Crystal record: V3Ag4Si6 (I4/mmm)

The starting structure is that of Zr3Cu4Si6 (I4/mmm), with Zr replaced by V, and Cu replaced by Ag.

Method
VASP relaxed the atoms and the lattice in PBE, with PBE PAW potentials (Si, V_pv, Ag), a 520 eV cutoff, Gaussian smearing of 0.1 eV and 5×5×5 k-points along the computed cell's own vectors. The spins are collinear and spin–orbit coupling is left out, so no moment has an orbital part. An atom's moment is the part within a sphere round it, so the atoms' moments needn't add up to the cell's. In a test, such moments on V to Ni lay typically 0.2 to 0.4 μB from measured ordered moments. In a test, a search of spin orders like the one below ended with antiparallel spins for three in four known antiferromagnets, and with parallel ones for seven in eight ferromagnets.

Computing times, on virtual CPUs of a shared Intel Xeon server
Method | k-points | Work | Runs | Total CPU time
PBE (VASP) | 5×5×5 | 1 cell of 26 atoms, relaxed | 9 | 12 h
A total includes any relaxation, mostly from another method's geometry, and further runs for band edges, spin states, other properties or references, whose cells and meshes can differ.

A machine-learned potential finds that the relaxed structure, once disturbed, distorts and gains about 152 meV per atom or more. The PBE formation energy is against the pure elements, each relaxed by the same method, and has no fitted corrections. In a test on known compounds, such values lay typically 0.05 eV per atom from measured enthalpies, and over 0.18 in one case of ten.

Structure
The crystal is tetragonal (I4/mmm). Its 26-atom cell in POSCAR format:
V3Ag4Si6
1.0
3.6621 3.6621 0
-3.6621 3.6621 0
1.831 -1.831 14.7611
Si V Ag
12 6 8
Direct
0.25 0.5 0.5
0.75 0.5 0.5
0.5 0.0379 0.0757
0.5 0.9621 0.9243
0.5 0.6681 0.3362
0.5 0.3319 0.6638
0.75 0 0.5
0.25 0 0.5
0 0.5379 0.0757
0 0.4621 0.9243
0 0.1681 0.3362
0 0.8319 0.6638
0 0 0
0.5 0.1882 0.3763
0.5 0.8118 0.6237
0.5 0.5 0
0 0.6882 0.3763
0 0.3118 0.6237
0.25 0.6499 0.7999
0.75 0.6499 0.7999
0.75 0.3501 0.2001
0.25 0.3501 0.2001
0.75 0.1499 0.7999
0.25 0.1499 0.7999
0.25 0.8501 0.2001
0.75 0.8501 0.2001

Spin moments in μB, in the same order of atoms:
PBE: 0.00 0.00 0.00 0.00 0.00 0.00 0.00 0.00 0.00 0.00 0.00 0.00 0.95 −0.02 −0.02 −0.95 0.02 0.02 0.00 0.00 0.00 0.00 0.00 0.00 0.00 0.00

Results
Property | Method and value
Net spin moment of the 26-atom cell | PBE gives 0.00 μB
Formation energy | PBE gives 0.111 eV/atom
Volume | PBE gives 15.23 Å³ per atom

In PBE the state given has antiparallel spins that cancel, and no gap or one of under 0.1 eV. Its spins started with sizes of 2.5 μB on some of the V. The cell was doubled to hold this order. The crystal was first relaxed from a start with parallel spins, and two other patterns of signs were then tried at that geometry. The lower lay 8 meV per atom of V below the first state, so it was relaxed in its turn and is the one given. The first had parallel spins, with a net moment of 1.80 μB for this cell. So small a difference leaves the true order open. The relaxation kept the symmetry of the atoms and their starting spins. Any distortions of under 0.02 Å were then averaged out.

As the formation energy is positive, the crystal is unstable against its elements in this method.